Crystal record: SrCaPt6Ga4 (P6/mmm)

This crystal was built from SrPt3Ga2 (P6/mmm) by replacing 50% of the Sr by Ca in an ordered pattern.

Method
Our DFT code relaxed the cell in r2SCAN, with our DFT code's soft PAW datasets, plane waves to 500 eV, Gaussian smearing of 0.1 eV. A copy was also relaxed with the hybrid HSE06 (our DFT code) and the hybrid HSE12+SOC (our DFT code).

Computing times, on virtual CPUs of a shared AMD EPYC server
Method | k-points | One run
r2SCAN (our DFT code) | 6×6×4 | 63 s on 1 CPU
r2SCAN (VASP) | 6×6×4 | not given
MS-PBEl (VASP) | 6×6×4 | not given
r2SCAN+SOC (our DFT code) | 6×6×4 | 2.1 min on 12 CPUs
HSE12+SOC (our DFT code) | 6×6×4 | 2.7 min on 16 CPUs
HSE06 (our DFT code) | 6×6×4 | 42 s on 8 CPUs
One run is the wall time to compute the 12-atom cell from scratch, at fixed geometry with those k-points, plus any analysis of its bands, orbitals and charges, which differs between methods.

HSE06 tends to make a metal's bands too wide and its moments too large, so a GGA is often nearer to measurement. HSE12+SOC tends to make a metal's bands too wide and its moments too large, so a GGA is often nearer to measurement. HSE12 is a refit of the screened hybrid HSE06, with more exact exchange. The density of states is a broadened average over interpolated bands, and can be 20% or more from the value at the Fermi level itself.

Structure
The crystal is hexagonal (P6/mmm). Its primitive cell in extended XYZ format, in Å:
12
Lattice="5.6321 0 0 -2.816 4.8775 0 0 0 7.8935" pbc="T T T"
Ga 0 3.252 0
Ga 0 3.252 3.947
Ga 2.816 1.626 0
Ga 2.816 1.626 3.947
Ca 0 0 0
Sr 0 0 3.947
Pt 2.816 0 1.964
Pt 2.816 0 5.93
Pt 1.408 2.439 1.964
Pt 1.408 2.439 5.93
Pt -1.408 2.439 1.964
Pt -1.408 2.439 5.93

Stability
At 0 K, PBEsol in our DFT code finds no imaginary vibration at the zone centre, though the machine-learned potential SevenNet-0 finds a vibration that is very soft or unstable.

Properties
Formation energy (eV/atom): r2SCAN gives −0.950, HSE06 gives −1.020
Volume per atom (Å³): r2SCAN gives 18.07, HSE06 gives 18.12, HSE12+SOC gives 18.00
Bulk modulus (GPa): r2SCAN gives 146, HSE06 gives 142
Density of states within 0.4 eV of E_F (states/eV per atom): r2SCAN gives 0.23, HSE06 gives 0.18, HSE12+SOC gives 0.18

It has no band gap in r2SCAN. It has none in HSE12+SOC or HSE06 either. With 8×8×5 k-points in place of 6×6×4, r2SCAN gives a density of states within 0.4 eV of E_F of 0.28 states/eV per atom.